Relaxed structures: TiZnBi

The outermost plane of Bi on both faces of a (001) film of TiZnBi was replaced by As, Sn or Sb. The film has 12 atoms in its cell. They relaxed, at the in-plane lattice that an earlier step gave it.

A (001) film of TiZnBi, about 14 Å thick ({001} on the underlying tetragonal axes), relaxed in PBEsol:
12
Lattice="4.1588 0 0 0 4.1588 0 0 0 24.1691" pbc="T T F"
Bi 0 0 6.423
Zn 2.079 2.079 6.987
Ti 2.079 0 8.666
Ti 0 2.079 8.666
Zn 2.079 2.079 10.454
Bi 0 0 10.809
Bi 2.079 2.079 13.361
Zn 0 0 13.715
Ti 2.079 0 15.503
Ti 0 2.079 15.503
Zn 0 0 17.182
Bi 2.079 2.079 17.746

A (001) film of TiZnBi, about 14 Å thick ({001} on the underlying tetragonal axes), relaxed in r2SCAN:
12
Lattice="4.1588 0 0 0 4.1588 0 0 0 24.1691" pbc="T T F"
Bi 0 0 6.343
Zn 2.079 2.079 6.913
Ti 2.079 0 8.614
Ti 0 2.079 8.614
Zn 2.079 2.079 10.434
Bi 0 0 10.774
Bi 2.079 2.079 13.395
Zn 0 0 13.735
Ti 2.079 0 15.555
Ti 0 2.079 15.555
Zn 0 0 17.256
Bi 2.079 2.079 17.826

A (001) film of TiZnBi, about 14 Å thick ({001} on the underlying tetragonal axes), with As for the outermost Bi, relaxed in PBEsol:
12
Lattice="4.1588 0 0 0 4.1588 0 0 0 24.3264" pbc="T T F"
As 0 0 7.009
Zn 2.079 2.079 7.051
Ti 2.079 0 8.735
Ti 0 2.079 8.735
Zn 2.079 2.079 10.5
Bi 0 0 10.911
Bi 2.079 2.079 13.415
Zn 0 0 13.826
Ti 2.079 0 15.591
Ti 0 2.079 15.591
Zn 0 0 17.275
As 2.079 2.079 17.318

A (001) film of TiZnBi, about 14 Å thick ({001} on the underlying tetragonal axes), with As for the outermost Bi, relaxed in r2SCAN:
12
Lattice="4.1588 0 0 0 4.1588 0 0 0 24.3264" pbc="T T F"
As 0 0 6.91
Zn 2.079 2.079 6.965
Ti 2.079 0 8.678
Ti 0 2.079 8.678
Zn 2.079 2.079 10.473
Bi 0 0 10.873
Bi 2.079 2.079 13.453
Zn 0 0 13.853
Ti 2.079 0 15.649
Ti 0 2.079 15.649
Zn 0 0 17.362
As 2.079 2.079 17.416

A (001) film of TiZnBi, about 14 Å thick ({001} on the underlying tetragonal axes), with Sn for the outermost Bi, relaxed in PBEsol:
12
Lattice="4.1588 0 0 0 4.1588 0 0 0 24.3264" pbc="T T F"
Sn 0 0 6.734
Zn 2.079 2.079 7.008
Ti 2.079 0 8.721
Ti 0 2.079 8.721
Zn 2.079 2.079 10.536
Bi 0 0 10.883
Bi 2.079 2.079 13.444
Zn 0 0 13.791
Ti 2.079 0 15.606
Ti 0 2.079 15.606
Zn 0 0 17.318
Sn 2.079 2.079 17.592

A (001) film of TiZnBi, about 14 Å thick ({001} on the underlying tetragonal axes), with Sn for the outermost Bi, relaxed in r2SCAN:
12
Lattice="4.1588 0 0 0 4.1588 0 0 0 24.3264" pbc="T T F"
Sn 0 0 6.641
Zn 2.079 2.079 6.922
Ti 2.079 0 8.663
Ti 0 2.079 8.663
Zn 2.079 2.079 10.509
Bi 0 0 10.843
Bi 2.079 2.079 13.483
Zn 0 0 13.817
Ti 2.079 0 15.663
Ti 0 2.079 15.663
Zn 0 0 17.405
Sn 2.079 2.079 17.685

A (001) film of TiZnBi, about 14 Å thick ({001} on the underlying tetragonal axes), with Sb for the outermost Bi, relaxed in PBEsol:
12
Lattice="4.1588 0 0 0 4.1588 0 0 0 24.3264" pbc="T T F"
Sb 0 0 6.672
Zn 2.079 2.079 7.044
Ti 2.079 0 8.742
Ti 0 2.079 8.742
Zn 2.079 2.079 10.523
Bi 0 0 10.894
Bi 2.079 2.079 13.433
Zn 0 0 13.804
Ti 2.079 0 15.585
Ti 0 2.079 15.585
Zn 0 0 17.283
Sb 2.079 2.079 17.654

A (001) film of TiZnBi, about 14 Å thick ({001} on the underlying tetragonal axes), with Sb for the outermost Bi, relaxed in r2SCAN:
12
Lattice="4.1588 0 0 0 4.1588 0 0 0 24.3264" pbc="T T F"
Sb 0 0 6.588
Zn 2.079 2.079 6.96
Ti 2.079 0 8.688
Ti 0 2.079 8.688
Zn 2.079 2.079 10.501
Bi 0 0 10.859
Bi 2.079 2.079 13.468
Zn 0 0 13.826
Ti 2.079 0 15.639
Ti 0 2.079 15.639
Zn 0 0 17.367
Sb 2.079 2.079 17.738
